Tl4Al4P4SbAs3 (P3m1)

This crystal was derived from InAlPAs (P3m1; itself made from InP by substitution) by replacing In by Tl, then replacing 25% of the As by Sb in an ordered pattern.

How was it computed?
We optimised the atoms and lattice with plane-wave r2SCAN in VASP, keeping the symmetry. For comparison we relaxed it with PBEsol (VASP) and the machine-learned potential PET-MAD-S 1.6.

Computing times, on virtual CPUs of a shared server
Method | k-points | One run
r2SCAN (VASP) | 5×5×5 | not given
r2SCAN (GPAW) | 5×5×5 | 27 min on 8 CPUs
PBEsol (VASP) | 5×5×5 | not given
PET-MAD-S 1.6 | n/a | under 1 s on 1 CPU
One run is the wall time to compute the 16-atom cell from scratch, at fixed geometry with those k-points, plus any analysis of its bands, orbitals and charges, which differs between methods.

The formation energy's elemental references include orthorhombic P.

Where are the atoms?
data_Tl4Al4P4SbAs3
_symmetry_space_group_name_H-M 'P3m1'
_symmetry_Int_Tables_number 156
_cell_length_a 8.28
_cell_length_b 8.28
_cell_length_c 6.927
_cell_angle_alpha 90
_cell_angle_beta 90
_cell_angle_gamma 120
loop_
_atom_site_label
_atom_site_fract_x
_atom_site_fract_y
_atom_site_fract_z
Al1 0.6667 0.3333 0.969
Al2 0.1667 0.3335 0.9948
P1 0.3294 0.1647 0.8937
P2 0.3333 0.6667 0.8962
Sb1 0.6667 0.3333 0.3482
As1 0.1676 0.3353 0.3504
Tl1 0.3206 0.1603 0.518
Tl2 0.3333 0.6667 0.516

What is known of its stability?
At 0 K, PET-MAD-S 1.6 finds a vibration that is very soft or unstable. Its r2SCAN energy of mixing from TlAlPAs and TlAlPSb in the P3m1 structure is +5 meV/atom.

What does the calculation predict?
Method | Formation energy (eV/atom) | Volume per atom (Å³)
r2SCAN | −0.166 | 25.71
PBEsol | −0.051 | 25.50
PET-MAD-S 1.6 | −0.171 | 25.90

It has no band gap in r2SCAN.